Relaxed structures: MoCo3

The amount of Cu in MoCo3 was varied, by putting it in place of one Mo atom in cells of 24 and 16 atoms. In each cell the atoms and the lattice relaxed.

Cu substituting for Mo in MoCo3 (P63/mmc), 16.7% Cu, spin-polarized, relaxed in PBEsol:
{"group": "R32", "cell": {"a": 8.71, "c": 12.088}, "sites": [["Co", "9d", 0, 0.8281, 0], ["Co", "9e", 0, 0.5063, 0.5], ["Co", "18f", 0.0002, 0.5047, 0.834], ["Co", "18f", 0.0003, 0.8308, 0.6659], ["Cu", "3b", 0, 0, 0.5], ["Mo", "6c", 0, 0, 0.1666], ["Mo", "9d", 0, 0.3323, 0]]}

Cu substituting for Mo in MoCo3 (P63/mmc), 25% Cu, spin-polarized, relaxed in PBEsol:
{"group": "P-6m2", "cell": {"a": 5.029, "c": 8.058}, "sites": [["Co", "3j", 0.5059, 0.0118, 0], ["Co", "3k", 0.5057, 0.0115, 0.5], ["Co", "6n", 0.3381, 0.169, 0.2498], ["Cu", "1a", 0, 0, 0], ["Mo", "1b", 0, 0, 0.5], ["Mo", "2h", "1/3", "2/3", 0.252]]}
